Relaxed structures: Ta2CrFe

The Cr and Fe atoms of Ta2CrFe were arranged in different patterns on the sites that they share. All patterns used one cell of 16 atoms with 8 of these sites, and the atoms and the lattice relaxed.

Ta2CrFe (Fm-3m), relaxed in r2SCAN (VASP):
{"group": "Fm-3m", "cell": {"a": 6.109}, "sites": [["Cr", "4a", 0, 0, 0], ["Fe", "4b", 0, 0, 0.5], ["Ta", "8c", 0.25, 0.25, 0.25]]}

Ta2CrFe (Pm-3m), spin-polarized, relaxed in PBEsol (VASP):
{"group": "Pm-3m", "cell": {"a": 6.073}, "sites": [["Cr", "1a", 0, 0, 0], ["Cr", "3d", 0, 0, 0.5], ["Fe", "1b", 0.5, 0.5, 0.5], ["Fe", "3c", 0, 0.5, 0.5], ["Ta", "8g", 0.2493, 0.2493, 0.2493]]}

Ta2CrFe (P42/mmc), spin-polarized, relaxed in PBEsol (VASP):
{"group": "P4_2/mmc", "cell": {"a": 6.074, "c": 6.072}, "sites": [["Cr", "2a", 0, 0, 0], ["Cr", "2c", 0, 0.5, 0], ["Fe", "2b", 0.5, 0.5, 0], ["Fe", "2d", 0, 0.5, 0.5], ["Ta", "8n", 0.2494, 0.2494, 0.25]]}

Ta2CrFe (P4/mmm), spin-polarized, relaxed in PBEsol (VASP):
{"group": "P4/mmm", "cell": {"a": 3.042, "c": 6.057}, "sites": [["Cr", "1a", 0, 0, 0], ["Fe", "1b", 0, 0, 0.5], ["Ta", "2h", 0.5, 0.5, 0.249]]}
